Trigonal MnNiS2 from first principles

The starting structure is that of MnS (Fm-3m), with half of the Mn replaced by Ni in one ordered arrangement.

How was it computed?
The geometry is from LDA (our DFT code, 420 eV cutoff) under symmetry constraints. Values from the machine-learned potential PET-OMat-S follow a separate relaxation.

Computing times, on virtual CPUs of a shared Intel Xeon (Granite Rapids) server
Method | k-points | One run
LDA (our DFT code) | 14×14×14 | 37 s on 8 CPUs
PET-OMat-S | n/a | under 1 s on 1 CPU
One run is the wall time to compute the 4-atom cell from scratch, at fixed geometry with those k-points, plus any analysis of its bands, orbitals and charges, which differs between methods.

The density of states is a broadened average over interpolated bands, and can be 20% or more from the value at the Fermi level itself. The formation energy's elemental references include antiferromagnetic fcc Mn and the S8 molecule. The Fermi velocity is from interpolated bands, which at times puts it 10 to 20% too low. Bulk MnNiS2 was computed with parallel spins. At its relaxed geometry under LDA, the lower of two antiparallel starts ends about 20 meV per magnetic atom higher, and no other order was tried.

Where are the atoms?
The crystal is trigonal (R-3m). Its primitive cell in JSON:
{"lattice_angstrom": [[-1.6667, 2.8868, 0.0], [1.6667, 2.8868, 0.0], [-1.6667, -0.9623, -5.4561]], "species": ["S", "S", "Mn", "Ni"], "fractional": [[0.7469, 0.5062, 0.7594], [0.2531, 0.4938, 0.2406], [0.5, 0.0, 0.5], [0.0, 0.0, 0.0]]}

What does the calculation predict?
Property | LDA | PET-OMat-S
Formation energy (eV/atom) | −0.403 | −0.376
Spin moment per atom (μB) | 0.75 | n/a
Volume per atom (Å³) | 13.13 | 14.53
Bulk modulus (GPa) | n/a | 83
Density of states at E_F (states/eV per atom) | 0.59 | n/a
Highest phonon at Γ (cm⁻¹) | 299 | 274
Mean Fermi velocity (10⁵ m/s) | 3.8 | n/a

It has no band gap in LDA, and the states at the Fermi level are mainly Mn d and Ni d. In VASP, LDA gives a density of states at E_F of 0.66 states/eV per atom.

What is known of its stability?
At 0 K, LDA finds no imaginary vibration at the zone centre.